Relaxed structures: TiNbCuAl5

In TiNbCuAl5, one Nb atom in 4 was replaced by Zr, Hf or Ta. All runs used one cell of 32 atoms, in which the atoms and the lattice relaxed.

TiNbCuAl5 (P4/mmm), relaxed in PBEsol (VASP):
{"group": "P4/mmm", "cell": {"a": 3.793, "c": 8.528}, "sites": [["Al", "1a", 0, 0, 0], ["Al", "4i", 0, 0.5, 0.2582], ["Cu", "1d", 0.5, 0.5, 0.5], ["Nb", "1c", 0.5, 0.5, 0], ["Ti", "1b", 0, 0, 0.5]]}

Zr substituting for Nb in TiNbCuAl5 (P4/mmm), 1 in 4, relaxed in r2SCAN (VASP):
{"group": "I4/mmm", "cell": {"a": 7.666, "c": 17.103}, "sites": [["Al", "8h", 0.2453, 0.2453, 0.5], ["Al", "16n", 0, 0.2448, 0.3712], ["Al", "16n", 0, 0.2642, 0.1289], ["Cu", "4d", 0, 0.5, 0.25], ["Cu", "4e", 0, 0, 0.217], ["Nb", "2b", 0, 0, 0.5], ["Nb", "4c", 0, 0.5, 0], ["Ti", "8f", 0.25, 0.25, 0.25], ["Zr", "2a", 0, 0, 0]]}

Zr substituting for Nb in TiNbCuAl5 (P4/mmm), 1 in 4, relaxed in PBEsol (VASP):
{"group": "I4/mmm", "cell": {"a": 7.645, "c": 17.044}, "sites": [["Al", "8h", 0.2457, 0.2457, 0], ["Al", "16n", 0, 0.2454, 0.1297], ["Al", "16n", 0, 0.2606, 0.3701], ["Cu", "4d", 0, 0.5, 0.25], ["Cu", "4e", 0, 0, 0.274], ["Nb", "2a", 0, 0, 0], ["Nb", "4c", 0, 0.5, 0], ["Ti", "8f", 0.25, 0.25, 0.25], ["Zr", "2b", 0, 0, 0.5]]}

Hf substituting for Nb in TiNbCuAl5 (P4/mmm), 1 in 4, relaxed in r2SCAN (VASP):
{"group": "I4/mmm", "cell": {"a": 7.645, "c": 17.118}, "sites": [["Al", "8h", 0.2459, 0.2459, 0.5], ["Al", "16n", 0, 0.2464, 0.371], ["Al", "16n", 0, 0.2586, 0.1287], ["Cu", "4d", 0, 0.5, 0.25], ["Cu", "4e", 0, 0, 0.2252], ["Hf", "2a", 0, 0, 0], ["Nb", "2b", 0, 0, 0.5], ["Nb", "4c", 0, 0.5, 0], ["Ti", "8f", 0.25, 0.25, 0.25]]}

Hf substituting for Nb in TiNbCuAl5 (P4/mmm), 1 in 4, relaxed in PBEsol (VASP):
{"group": "I4/mmm", "cell": {"a": 7.631, "c": 17.034}, "sites": [["Al", "8h", 0.2461, 0.2461, 0], ["Al", "16n", 0, 0.2467, 0.1299], ["Al", "16n", 0, 0.2567, 0.3702], ["Cu", "4d", 0, 0.5, 0.25], ["Cu", "4e", 0, 0, 0.2662], ["Hf", "2b", 0, 0, 0.5], ["Nb", "2a", 0, 0, 0], ["Nb", "4c", 0, 0.5, 0], ["Ti", "8f", 0.25, 0.25, 0.25]]}

Ta substituting for Nb in TiNbCuAl5 (P4/mmm), 1 in 4, relaxed in r2SCAN (VASP):
{"group": "I4/mmm", "cell": {"a": 7.595, "c": 17.118}, "sites": [["Al", "8h", 0.2499, 0.2499, 0], ["Al", "16n", 0, 0.2489, 0.3716], ["Al", "16n", 0, 0.2513, 0.128], ["Cu", "4d", 0, 0.5, 0.25], ["Cu", "4e", 0, 0, 0.2391], ["Nb", "2a", 0, 0, 0], ["Nb", "4c", 0, 0.5, 0], ["Ta", "2b", 0, 0, 0.5], ["Ti", "8f", 0.25, 0.25, 0.25]]}

Ta substituting for Nb in TiNbCuAl5 (P4/mmm), 1 in 4, relaxed in PBEsol (VASP):
{"group": "I4/mmm", "cell": {"a": 7.587, "c": 17.042}, "sites": [["Al", "8h", 0.2496, 0.2496, 0], ["Al", "16n", 0, 0.2493, 0.371], ["Al", "16n", 0, 0.2506, 0.1291], ["Cu", "4d", 0, 0.5, 0.25], ["Cu", "4e", 0, 0, 0.2473], ["Nb", "2a", 0, 0, 0], ["Nb", "4c", 0, 0.5, 0], ["Ta", "2b", 0, 0, 0.5], ["Ti", "8f", 0.25, 0.25, 0.25]]}
